Relaxed structures: V2WN3

In V2WN3, every N atom was replaced by C or P. Each began in the structure of V2WN3, and the atoms and the lattice relaxed within its symmetry.

V2WN3 (P-62c), relaxed in PBEsol (VASP):
{"group": "P-62c", "cell": {"a": 4.799, "c": 5.389}, "sites": [["N", "6g", 0, 0.6704, 0], ["V", "2b", 0, 0, 0.25], ["V", "2d", "1/3", "2/3", 0.75], ["W", "2c", "1/3", "2/3", 0.25]]}

V2WN3 (P-62c), relaxed in LAK (VASP):
{"group": "P-62c", "cell": {"a": 4.864, "c": 5.466}, "sites": [["N", "6g", 0, 0.6692, 0], ["V", "2b", 0, 0, 0.25], ["V", "2d", "1/3", "2/3", 0.75], ["W", "2c", "1/3", "2/3", 0.25]]}

V2WC3 (P-62c), relaxed in LAK (VASP):
{"group": "P-62c", "cell": {"a": 4.993, "c": 5.48}, "sites": [["C", "6g", 0, 0.6686, 0], ["V", "2b", 0, 0, 0.25], ["V", "2d", "1/3", "2/3", 0.75], ["W", "2c", "1/3", "2/3", 0.25]]}

V2WP3 (P-62c), relaxed in PBEsol (VASP):
{"group": "P-62c", "cell": {"a": 5.434, "c": 6.3}, "sites": [["P", "6g", 0, 0.6733, 0], ["V", "2b", 0, 0, 0.25], ["V", "2d", "1/3", "2/3", 0.75], ["W", "2c", "1/3", "2/3", 0.25]]}

V2WP3 (P-62c), relaxed in LAK (VASP):
{"group": "P-62c", "cell": {"a": 5.53, "c": 6.326}, "sites": [["P", "6g", 0, 0.6722, 0], ["V", "2b", 0, 0, 0.25], ["V", "2d", "1/3", "2/3", 0.75], ["W", "2c", "1/3", "2/3", 0.25]]}

V2WC3 (P-62c), held on the lattice of V2WN3, relaxed in r2SCAN (VASP):
{"group": "P-62c", "cell": {"a": 4.828, "c": 5.419}, "sites": [["C", "6g", 0, 0.671, 0], ["V", "2b", 0, 0, 0.25], ["V", "2d", "1/3", "2/3", 0.75], ["W", "2c", "1/3", "2/3", 0.25]]}

V2WC3 (P-62c), held on the lattice of V2WN3, relaxed in PBEsol (VASP):
{"group": "P-62c", "cell": {"a": 4.799, "c": 5.389}, "sites": [["C", "6g", 0, 0.6718, 0], ["V", "2b", 0, 0, 0.25], ["V", "2d", "1/3", "2/3", 0.75], ["W", "2c", "1/3", "2/3", 0.25]]}

V2WC3 (P-62c), held on the lattice of V2WN3, relaxed in LAK (VASP):
{"group": "P-62c", "cell": {"a": 4.864, "c": 5.466}, "sites": [["C", "6g", 0, 0.6701, 0], ["V", "2b", 0, 0, 0.25], ["V", "2d", "1/3", "2/3", 0.75], ["W", "2c", "1/3", "2/3", 0.25]]}
